HfW2GeO8 (Immm)

This crystal was derived from HfSn2GeO8 (C2/m; itself made from SnO2 by substitution) by replacing Sn by W.

The geometry is from PBEsol (GPAW, 800 eV cutoff) under symmetry constraints. Values from the machine-learned potential SevenNet-l3i5 follow a separate relaxation.

Computing times, on virtual CPUs of a shared server
Method | k-points | One run
PBEsol (GPAW) | 7×7×7 | 7 min on 8 CPUs
TPSS (VASP) | 7×7×7 | not given
SevenNet-l3i5 | n/a | 1.3 s on 1 CPU
One run is the wall time to compute the 12-atom cell from scratch, at fixed geometry with those k-points, plus any analysis of its bands, orbitals and charges, which differs between methods.

The density of states is a broadened average over interpolated bands, and can be 20% or more from the value at the Fermi level itself.

Property | PBEsol | SevenNet-l3i5
Formation energy (eV/atom) | −2.192 | n/a
Volume per atom (Å³) | 10.98 | 11.77
Bulk modulus (GPa) | n/a | 216
Density of states within 0.4 eV of E_F (states/eV per atom) | 0.30 | n/a

It has no band gap in PBEsol, and the states at the Fermi level are mainly W d.

At 0 K, SevenNet-l3i5 finds no imaginary vibration at the zone centre.

The crystal is orthorhombic (Immm). Its primitive cell in POSCAR format:
HfW2GeO8
1.0
0.4301 3.2771 4.4863
4.5021 -3.2771 0.2074
-0.4301 3.2771 -4.4863
O Ge W Hf
8 1 2 1
Direct
0.2254 0.7254 0.5
0.7 0.2348 0.9348
0.1893 0.1893 0
0.3 0.2348 0.5348
0.7 0.7652 0.4652
0.3 0.7652 0.0652
0.8107 0.8107 0
0.7746 0.2746 0.5
0.5 0 0.5
0 0.7242 0.7242
0 0.2758 0.2758
0.5 0.5 0